Relaxed structures: GaN

In GaN, one N atom in 27 was replaced by As or Sn. All runs used one cell of 54 atoms, in which the atoms and the lattice relaxed.

As substituting for N in GaN (F-43m), 1 in 27, relaxed in PBE (VASP):
{"group": "F-43m", "cell": {"a": 13.784}, "sites": [["As", "4a", 0, 0, 0], ["Ga", "4d", 0.25, 0.25, 0.75], ["Ga", "16e", 0.0834, 0.0834, 0.4166], ["Ga", "16e", 0.0947, 0.0947, 0.0947], ["Ga", "24g", 0.0833, 0.25, 0.25], ["Ga", "48h", 0.0834, 0.0834, 0.7497], ["N", "16e", 0.1667, 0.1667, 0.6667], ["N", "16e", 0.1668, 0.1668, 0.3332], ["N", "24f", 0, 0, 0.3333], ["N", "48h", 0.0003, 0.1698, 0.8302]]}

Sn substituting for N in GaN (F-43m), 1 in 27, spin-polarized, relaxed in PBE (VASP):
{"group": "F-43m", "cell": {"a": 13.85}, "sites": [["Ga", "4d", 0.25, 0.25, 0.75], ["Ga", "16e", 0.0833, 0.0833, 0.4167], ["Ga", "16e", 0.0989, 0.0989, 0.0989], ["Ga", "24g", 0.0836, 0.25, 0.25], ["Ga", "48h", 0.0834, 0.0834, 0.7494], ["N", "16e", 0.1667, 0.1667, 0.6667], ["N", "16e", 0.1668, 0.1668, 0.3332], ["N", "24f", 0, 0, 0.3334], ["N", "48h", 0.0007, 0.171, 0.829], ["Sn", "4a", 0, 0, 0]]}
